Relaxed structures: Ba8Bi5Te

In Ba8Bi5Te, one Bi atom in 10 (site 2 of 2) was replaced by P, Mn or Sb. All runs used one cell of 28 atoms, in which the atoms and the lattice relaxed.

Ba8Bi5Te (I-4), relaxed in r2SCAN:
{"group": "I-4", "cell": {"a": 10.655, "c": 10.651}, "sites": [["Ba", "8g", 0.0715, 0.8215, 0.303], ["Ba", "8g", 0.0719, 0.679, 0.9442], ["Bi", "2a", 0, 0, 0], ["Bi", "8g", 0.1267, 0.7504, 0.6236], ["Te", "2c", 0, 0.5, 0.25]]}

Ba8Bi5Te (I-4), relaxed in PBEsol:
{"group": "I-4", "cell": {"a": 10.469, "c": 10.46}, "sites": [["Ba", "8g", 0.0724, 0.6778, 0.9458], ["Ba", "8g", 0.0725, 0.8218, 0.302], ["Bi", "2a", 0, 0, 0], ["Bi", "8g", 0.1262, 0.7507, 0.624], ["Te", "2c", 0, 0.5, 0.25]]}

P substituting for Bi (site 2 of 2) in Ba8Bi5Te (I-4), 1 in 10, relaxed in r2SCAN:
28
Lattice="-0.0078 -0.0123 10.5707 -10.6089 0.0012 0.0078 0.0012 -10.5768 0.0123" pbc="T T T"
Ba -9.854 -3.414 0.584
Ba -0.789 -7.248 0.808
Bi -7.936 -6.627 1.336
Bi -2.656 -3.943 1.316
Ba -4.486 -7.19 2.131
Ba -6.068 -3.411 2.102
Te -5.322 -10.568 2.669
Ba -8.778 -9.78 3.232
Ba -1.881 -0.589 3.265
P -1.379 -7.954 3.984
Bi -9.295 -2.634 3.982
Ba -1.884 -4.724 4.649
Ba -8.76 -6.07 4.705
Bi -5.326 -5.297 5.299
Ba -4.483 -8.678 5.849
Ba -6.079 -1.882 5.872
Bi -7.943 -9.237 6.599
Bi -2.654 -1.355 6.599
Ba -0.782 -8.641 7.177
Ba -9.864 -1.883 7.387
Te -10.608 -5.297 7.914
Ba -7.197 -6.066 8.498
Ba -3.398 -4.538 8.482
Bi -3.939 -7.942 9.277
Bi -6.652 -2.657 9.272
Ba -7.198 -9.813 10.009
Ba -3.405 -0.782 10.001
Bi -10.612 -0.015 10.567

P substituting for Bi (site 2 of 2) in Ba8Bi5Te (I-4), 1 in 10, relaxed in PBEsol:
28
Lattice="-0.0083 -0.0108 10.3808 -10.4143 0.0021 0.0083 0.0021 -10.3924 0.0108" pbc="T T T"
Ba -9.666 -3.358 0.556
Ba -0.771 -7.098 0.773
Bi -7.774 -6.503 1.315
Bi -2.609 -3.864 1.301
Ba -4.377 -7.063 2.106
Ba -5.97 -3.353 2.075
Te -5.234 -10.383 2.618
Ba -8.636 -9.593 3.167
Ba -1.848 -0.583 3.188
P -1.34 -7.813 3.908
Bi -9.14 -2.587 3.909
Ba -8.632 -5.978 4.631
Ba -1.844 -4.634 4.588
Bi -5.241 -5.205 5.205
Ba -4.385 -8.538 5.725
Ba -5.976 -1.836 5.746
Bi -7.789 -9.083 6.485
Bi -2.603 -1.339 6.477
Ba -0.772 -8.501 7.058
Ba -9.671 -1.854 7.265
Te -10.414 -5.21 7.793
Ba -7.059 -5.97 8.335
Ba -3.341 -4.447 8.326
Bi -3.863 -7.8 9.105
Bi -6.525 -2.612 9.101
Ba -7.048 -9.635 9.848
Ba -3.358 -0.772 9.831
Bi -10.416 -10.399 10.374

Mn substituting for Bi (site 2 of 2) in Ba8Bi5Te (I-4), 1 in 10, spin-polarized, relaxed in r2SCAN:
28
Lattice="0.0332 0.0818 10.7056 -10.6629 -0.0833 -0.0333 -0.0833 -10.6774 -0.0819" pbc="T T T"
Bi -0.13 -10.647 -0.02
Ba -0.87 -7.209 0.363
Ba -9.883 -3.501 0.631
Bi -8.181 -6.793 1.316
Bi -2.624 -4.168 1.391
Ba -4.786 -7.302 1.936
Ba -6.062 -3.481 2.055
Te -5.285 -0.069 2.628
Ba -8.719 -10.016 3.109
Ba -1.875 -0.821 3.121
Mn -1.57 -7.73 3.902
Bi -9.232 -2.693 4.012
Ba -8.603 -6.078 4.74
Ba -1.807 -4.291 4.849
Bi -5.131 -5.425 5.252
Ba -4.784 -8.822 5.944
Ba -6.028 -2.003 5.913
Bi -8.175 -9.327 6.535
Bi -2.599 -1.176 6.592
Ba -9.843 -1.891 7.421
Ba -0.88 -8.735 7.479
Te -0.034 -5.276 7.982
Ba -7.28 -6.105 8.608
Ba -3.476 -4.568 8.597
Bi -4.095 -7.978 9.288
Bi -6.637 -2.695 9.333
Ba -7.358 -9.949 9.935
Ba -3.391 -0.713 10.035

Mn substituting for Bi (site 2 of 2) in Ba8Bi5Te (I-4), 1 in 10, spin-polarized, relaxed in PBEsol:
28
Lattice="0.0089 0.0211 10.4607 -10.4749 -0.0343 -0.0088 -0.0344 -10.4736 -0.0211" pbc="T T T"
Bi -0.092 -10.389 0.056
Ba -0.83 -7.01 0.425
Ba -9.705 -3.365 0.593
Bi -7.976 -6.599 1.341
Bi -2.603 -3.983 1.338
Ba -4.615 -7.092 2.005
Ba -5.975 -3.372 2.051
Te -5.178 -10.472 2.602
Ba -8.501 -9.803 3.074
Ba -1.803 -0.901 3.095
Mn -1.278 -7.902 3.881
Bi -9.094 -2.631 3.937
Ba -8.461 -5.95 4.702
Ba -1.781 -4.442 4.701
Bi -5.106 -5.314 5.204
Ba -5.957 -1.951 5.799
Ba -4.673 -8.683 5.852
Bi -8.038 -9.131 6.444
Bi -2.584 -1.257 6.471
Ba -0.885 -8.617 7.336
Ba -9.704 -1.851 7.275
Te -0.033 -5.228 7.818
Ba -7.139 -5.982 8.435
Ba -3.413 -4.457 8.395
Bi -4.01 -7.83 9.145
Bi -6.563 -2.616 9.156
Ba -7.194 -9.712 9.791
Ba -3.381 -0.725 9.864

Sb substituting for Bi (site 2 of 2) in Ba8Bi5Te (I-4), 1 in 10, relaxed in r2SCAN:
28
Lattice="-0.0019 -0.0042 10.6381 -10.6424 0.0024 0.0019 0.0024 -10.643 0.0042" pbc="T T T"
Ba -0.763 -7.239 0.631
Ba -9.879 -3.416 0.593
Bi -7.966 -6.665 1.318
Bi -2.666 -3.968 1.315
Ba -4.536 -7.224 2.109
Ba -6.085 -3.424 2.101
Te -5.327 -10.641 2.666
Ba -8.765 -9.867 3.235
Ba -1.901 -0.734 3.237
Sb -1.348 -7.991 4.006
Bi -9.304 -2.653 4.007
Ba -8.76 -6.095 4.723
Ba -1.908 -4.59 4.715
Bi -5.333 -5.321 5.325
Ba -4.532 -8.734 5.906
Ba -6.091 -1.9 5.912
Bi -7.975 -9.296 6.641
Bi -2.658 -1.357 6.638
Ba -0.758 -8.737 7.384
Ba -9.885 -1.901 7.421
Te -10.641 -5.323 7.98
Ba -7.219 -6.087 8.542
Ba -3.418 -4.562 8.542
Bi -3.964 -7.982 9.327
Bi -6.671 -2.667 9.326
Ba -3.416 -0.772 10.048
Ba -7.221 -9.875 10.056
Bi -10.642 -0.004 10.633

Sb substituting for Bi (site 2 of 2) in Ba8Bi5Te (I-4), 1 in 10, relaxed in PBEsol:
28
Lattice="-0.0018 -0.0038 10.4449 -10.4537 0.0021 0.0018 0.0021 -10.4557 0.0038" pbc="T T T"
Ba -0.755 -7.097 0.603
Ba -9.697 -3.369 0.564
Bi -7.82 -6.543 1.298
Bi -2.621 -3.9 1.295
Ba -4.443 -7.095 2.082
Ba -5.987 -3.367 2.074
Te -5.235 -10.453 2.618
Ba -8.615 -9.682 3.166
Ba -1.864 -0.729 3.166
Sb -1.32 -7.852 3.929
Bi -9.144 -2.605 3.93
Ba -1.861 -4.505 4.647
Ba -8.621 -5.994 4.654
Bi -5.24 -5.227 5.228
Ba -4.445 -8.593 5.78
Ba -5.989 -1.853 5.786
Bi -7.835 -9.137 6.524
Bi -2.608 -1.329 6.52
Ba -0.756 -8.587 7.259
Ba -9.698 -1.865 7.297
Te -10.453 -5.23 7.839
Ba -7.087 -5.991 8.376
Ba -3.361 -4.471 8.377
Bi -3.898 -7.838 9.154
Bi -6.547 -2.623 9.152
Ba -7.079 -9.697 9.891
Ba -3.369 -0.763 9.882
Bi -10.453 -0.004 10.439
